Relaxed structures: V5Co

Films of V5Co with (010) faces were cut to different thicknesses. Each has the bulk's composition, and bare surfaces. Indices refer to the conventional cell of the ordered crystal (Cmmm). On the cubic axes of the simpler crystal in which V and Co aren't told apart, (010) is of the type {110}. The in-plane lattice was held at the bulk's, and all atoms relaxed.

The (010) surface of V5Co (Cmmm), 6.1 Å film, relaxed in r2SCAN:
6
Lattice="4.1501 0 0 0 2.9447 0 0 0 17.0468" pbc="T T F"
V 0 0 6.539
V 2.075 1.472 6.567
Co 2.075 0 8.523
V 0 1.472 8.523
V 0 0 10.508
V 2.075 1.472 10.479

The (010) surface of V5Co (Cmmm), 6.1 Å film, relaxed in PBEsol:
6
Lattice="4.1229 0 0 0 2.9312 0 0 0 17.0468" pbc="T T F"
V 0 0 6.542
V 2.061 1.466 6.587
Co 2.061 0 8.523
V 0 1.466 8.523
V 0 0 10.505
V 2.061 1.466 10.46

The (010) surface of V5Co (Cmmm), 12.2 Å film, relaxed in r2SCAN:
12
Lattice="4.1501 0 0 0 2.9447 0 0 0 23.1583" pbc="T T F"
V 0 0 6.523
V 2.075 1.472 6.567
Co 2.075 0 8.483
V 0 1.472 8.492
V 0 0 10.536
V 2.075 1.472 10.527
V 2.075 0 12.631
V 0 1.472 12.623
V 0 0 14.666
Co 2.075 1.472 14.676
V 2.075 0 16.591
V 0 1.472 16.635

The (010) surface of V5Co (Cmmm), 12.2 Å film, relaxed in PBEsol:
12
Lattice="4.1229 0 0 0 2.9312 0 0 0 23.1583" pbc="T T F"
V 0 0 6.563
V 2.061 1.466 6.598
Co 2.061 0 8.509
V 0 1.466 8.519
V 0 0 10.545
V 2.061 1.466 10.536
V 2.061 0 12.622
V 0 1.466 12.613
V 0 0 14.64
Co 2.061 1.466 14.649
V 2.061 0 16.561
V 0 1.466 16.595

The (010) surface of V5Co (Cmmm), 18.3 Å film, relaxed in r2SCAN:
18
Lattice="4.1501 0 0 0 2.9447 0 0 0 29.2698" pbc="T T F"
V 0 0 6.492
V 2.075 1.472 6.544
Co 2.075 0 8.459
V 0 1.472 8.464
V 0 0 10.51
V 2.075 1.472 10.501
V 2.075 0 12.623
V 0 1.472 12.595
V 0 0 14.635
Co 2.075 1.472 14.635
V 2.075 0 16.647
V 0 1.472 16.675
V 0 0 18.76
V 2.075 1.472 18.769
Co 2.075 0 20.81
V 0 1.472 20.806
V 2.075 1.472 22.726
V 0 0 22.777

The (010) surface of V5Co (Cmmm), 18.3 Å film, relaxed in PBEsol:
18
Lattice="4.1229 0 0 0 2.9312 0 0 0 29.2698" pbc="T T F"
V 0 0 6.561
V 2.061 1.466 6.596
Co 2.061 0 8.512
V 0 1.466 8.517
V 0 0 10.545
V 2.061 1.466 10.535
V 2.061 0 12.639
V 0 1.466 12.613
V 0 0 14.635
Co 2.061 1.466 14.635
V 2.061 0 16.631
V 0 1.466 16.656
V 0 0 18.725
V 2.061 1.466 18.735
Co 2.061 0 20.758
V 0 1.466 20.753
V 0 0 22.709
V 2.061 1.466 22.673
